Relaxed structures: GaAsO4

In GaAsO4, every As atom was replaced by P, Sb or Bi. Each began in the structure of GaAsO4, and the atoms and the lattice relaxed within its symmetry.

GaAsO4 (P3121), relaxed in PBE (Quantum ESPRESSO):
{"group": "P3_121", "cell": {"a": 5.101, "c": 11.663}, "sites": [["As", "3b", 0, 0.4528, "1/6"], ["Ga", "3a", 0, 0.454, "2/3"], ["O", "6c", 0.0818, 0.6866, 0.2844], ["O", "6c", 0.1023, 0.7046, 0.7947]]}

GaAsO4 (P3121), relaxed in r2SCAN+rVV10 (VASP):
{"group": "P3_121", "cell": {"a": 4.917, "c": 11.422}, "sites": [["As", "3b", 0, 0.4417, "1/6"], ["Ga", "3a", 0, 0.4454, "2/3"], ["O", "6c", 0.0666, 0.6733, 0.2855], ["O", "6c", 0.0847, 0.6962, 0.7972]]}

GaSbO4 (P3121), relaxed in PBE (Quantum ESPRESSO):
{"group": "P3_121", "cell": {"a": 5.28, "c": 12.173}, "sites": [["Ga", "3a", 0, 0.4479, "2/3"], ["O", "6c", 0.0769, 0.6859, 0.7896], ["O", "6c", 0.0856, 0.692, 0.2921], ["Sb", "3b", 0, 0.4462, "1/6"]]}

GaBiO4 (P3121), relaxed in r2SCAN+rVV10 (VASP):
{"group": "P3_121", "cell": {"a": 4.985, "c": 12.083}, "sites": [["Bi", "3b", 0, 0.4206, "1/6"], ["Ga", "3a", 0, 0.4175, "2/3"], ["O", "6c", 0.0072, 0.6423, 0.7903], ["O", "6c", 0.0297, 0.6736, 0.3017]]}

GaSbO4 (P3121), held on the lattice of GaAsO4, relaxed in PBE (Quantum ESPRESSO):
{"group": "P3_121", "cell": {"a": 5.1, "c": 11.663}, "sites": [["Ga", "3a", 0, 0.4293, "2/3"], ["O", "6c", 0.0447, 0.6707, 0.7932], ["O", "6c", 0.0543, 0.677, 0.2967], ["Sb", "3b", 0, 0.4287, "1/6"]]}
